Relaxed structures: Cs2UI6

In Cs2UI6, every U atom was replaced by Zr, Ce, W or Th. Each began in the structure of Cs2UI6, and the atoms and the lattice relaxed within its symmetry.

Cs2UI6 (Fm-3m), spin-polarized, relaxed in MS-B86bl (VASP):
{"group": "Fm-3m", "cell": {"a": 12.746}, "sites": [["Cs", "8c", 0.25, 0.25, 0.25], ["I", "24e", 0, 0, 0.2368], ["U", "4a", 0, 0, 0]]}

Cs2ZrI6 (Fm-3m), relaxed in MS-B86bl (VASP):
{"group": "Fm-3m", "cell": {"a": 12.504}, "sites": [["Cs", "8c", 0.25, 0.25, 0.25], ["I", "24e", 0, 0, 0.231], ["Zr", "4a", 0, 0, 0]]}

Cs2CeI6 (Fm-3m), relaxed in r2SCAN (VASP):
{"group": "Fm-3m", "cell": {"a": 12.032}, "sites": [["Ce", "4a", 0, 0, 0], ["Cs", "8c", 0.25, 0.25, 0.25], ["I", "24e", 0, 0, 0.251]]}

Cs2CeI6 (Fm-3m), relaxed in MS-B86bl (VASP):
{"group": "Fm-3m", "cell": {"a": 12.734}, "sites": [["Ce", "4a", 0, 0, 0], ["Cs", "8c", 0.25, 0.25, 0.25], ["I", "24e", 0, 0, 0.2383]]}

Cs2WI6 (Fm-3m), relaxed in MS-B86bl (VASP):
{"group": "Fm-3m", "cell": {"a": 12.2}, "sites": [["Cs", "8c", 0.25, 0.25, 0.25], ["I", "24e", 0, 0, 0.2258], ["W", "4a", 0, 0, 0]]}

Cs2ThI6 (Fm-3m), relaxed in PBEsol (our DFT code):
{"group": "Fm-3m", "cell": {"a": 11.886}, "sites": [["Cs", "8c", 0.25, 0.25, 0.25], ["I", "24e", 0, 0, 0.2556], ["Th", "4a", 0, 0, 0]]}

Cs2ThI6 (Fm-3m), relaxed in MS-B86bl (VASP):
{"group": "Fm-3m", "cell": {"a": 12.879}, "sites": [["Cs", "8c", 0.25, 0.25, 0.25], ["I", "24e", 0, 0, 0.239], ["Th", "4a", 0, 0, 0]]}

Cs2ZrI6 (Fm-3m), held on the lattice of Cs2UI6, relaxed in PBEsol (our DFT code):
{"group": "Fm-3m", "cell": {"a": 11.745}, "sites": [["Cs", "8c", 0.25, 0.25, 0.25], ["I", "24e", 0, 0, 0.243], ["Zr", "4a", 0, 0, 0]]}

Cs2ZrI6 (Fm-3m), held on the lattice of Cs2UI6, relaxed in r2SCAN (VASP):
{"group": "Fm-3m", "cell": {"a": 12.029}, "sites": [["Cs", "8c", 0.25, 0.25, 0.25], ["I", "24e", 0, 0, 0.2396], ["Zr", "4a", 0, 0, 0]]}

Cs2ZrI6 (Fm-3m), held on the lattice of Cs2UI6, relaxed in MS-B86bl (VASP):
{"group": "Fm-3m", "cell": {"a": 12.715}, "sites": [["Cs", "8c", 0.25, 0.25, 0.25], ["I", "24e", 0, 0, 0.2274], ["Zr", "4a", 0, 0, 0]]}
